Relaxed structures: La2YO3

Films of La2YO3 were cut with (10-10) or (11-20) faces. Each has the bulk's composition, and bare surfaces. Indices refer to the conventional cell of the ordered crystal (P-3m1). The in-plane lattice was held at the bulk's, and all atoms relaxed.

La2YO3 (P-3m1), relaxed in PBEsol (Quantum ESPRESSO):
{"group": "P-3m1", "cell": {"a": 3.486, "c": 8.827}, "sites": [["La", "2d", "1/3", "2/3", 0.3293], ["O", "1b", 0, 0, 0.5], ["O", "2d", "1/3", "2/3", 0.8645], ["Y", "1a", 0, 0, 0]]}

The (10-10) surface of La2YO3 (P-3m1), 12.1 Å film, relaxed in r2SCAN (VASP):
24
Lattice="3.5108 0 0 0 8.9609 0 0 0 24.0748" pbc="T T F"
La 0 3.078 6.439
O 0 7.729 6.973
O 1.755 4.481 7.426
Y 1.755 8.926 7.423
La 0 5.947 8.399
O 0 1.214 8.537
La 1.755 2.941 9.479
O 1.755 7.729 9.547
Y 0 0.027 10.495
O 0 4.558 10.463
O 1.755 1.183 11.548
La 1.755 5.957 11.611
La 0 3.004 12.464
O 0 7.777 12.527
O 1.755 4.403 13.612
Y 1.755 8.934 13.58
O 0 1.232 14.527
La 0 6.019 14.595
O 1.755 7.747 15.538
La 1.755 3.014 15.676
O 0 4.48 16.648
Y 0 0.035 16.652
O 1.755 1.232 17.102
La 1.755 5.883 17.636

The (10-10) surface of La2YO3 (P-3m1), 12.1 Å film, relaxed in PBEsol (Quantum ESPRESSO):
24
Lattice="3.4862 0 0 0 8.8258 0 0 0 24.0748" pbc="T T F"
La 0 3.005 6.523
O 0 7.607 6.976
O 1.743 4.393 7.467
Y 1.743 8.772 7.465
O 0 1.249 8.531
La 0 5.856 8.45
La 1.743 2.891 9.515
O 1.743 7.616 9.522
Y 0 0.023 10.508
O 0 4.439 10.518
O 1.743 1.192 11.553
La 1.743 5.896 11.576
La 0 2.93 12.499
O 0 7.634 12.521
O 1.743 4.386 13.556
Y 1.743 8.802 13.566
O 0 1.21 14.553
La 0 5.935 14.559
O 1.743 7.577 15.544
La 1.743 2.97 15.624
Y 0 0.054 16.609
O 0 4.433 16.608
O 1.743 1.218 17.098
La 1.743 5.821 17.552

The (11-20) surface of La2YO3 (P-3m1), 10.5 Å film, relaxed in r2SCAN (VASP):
36
Lattice="8.9609 0 0 0 6.0808 0 0 0 21.7192" pbc="T T F"
La 5.79 1.152 6.214
La 3.171 4.929 6.214
O 4.48 3.04 6.377
Y 0 3.04 6.533
O 1.253 1.179 6.833
O 7.708 4.902 6.833
O 4.48 0 8.018
Y 0 0 8.169
La 2.996 2.055 8.17
La 5.965 4.026 8.17
O 7.781 2.018 8.311
O 1.18 4.063 8.311
La 5.931 1.014 9.925
La 3.03 5.067 9.925
O 1.237 1.015 10.008
Y 0 3.04 10.009
O 4.48 3.04 10.001
O 7.724 5.065 10.008
Y 0 0 11.71
O 4.48 0 11.718
O 7.724 2.025 11.711
O 1.237 4.056 11.711
La 3.03 2.027 11.794
La 5.931 4.054 11.794
O 1.18 1.022 13.408
O 7.781 5.059 13.408
La 5.965 0.985 13.549
La 2.996 5.096 13.549
Y 0 3.04 13.55
O 4.48 3.04 13.701
O 7.708 1.861 14.886
O 1.253 4.22 14.886
Y 0 0 15.186
O 4.48 0 15.342
La 3.171 1.888 15.506
La 5.79 4.192 15.506

The (11-20) surface of La2YO3 (P-3m1), 10.5 Å film, relaxed in PBEsol (Quantum ESPRESSO):
36
Lattice="8.8258 0 0 0 6.0383 0 0 0 21.7192" pbc="T T F"
La 5.761 1.111 6.366
La 3.065 4.927 6.366
O 4.413 3.019 6.48
Y 0 3.019 6.575
O 1.243 1.146 6.786
O 7.582 4.893 6.786
O 4.413 0 8.108
Y 0 0 8.178
La 2.928 2.024 8.212
La 5.898 4.014 8.212
O 7.633 2.013 8.261
O 1.193 4.026 8.261
La 5.882 1.005 9.948
La 2.944 5.033 9.948
O 1.224 1.007 9.997
Y 0 3.019 10.01
O 4.413 3.019 10.02
O 7.602 5.031 9.997
Y 0 0 11.709
O 4.413 0 11.699
O 7.602 2.012 11.722
O 1.224 4.026 11.722
La 2.944 2.014 11.771
La 5.882 4.025 11.771
O 1.193 1.006 13.458
La 5.898 0.995 13.507
Y 0 3.019 13.541
La 2.928 5.043 13.507
O 7.633 5.032 13.458
O 4.413 3.019 13.611
O 7.582 1.874 14.933
O 1.243 4.165 14.933
Y 0 0 15.144
O 4.413 0 15.239
La 3.065 1.908 15.353
La 5.761 4.13 15.353
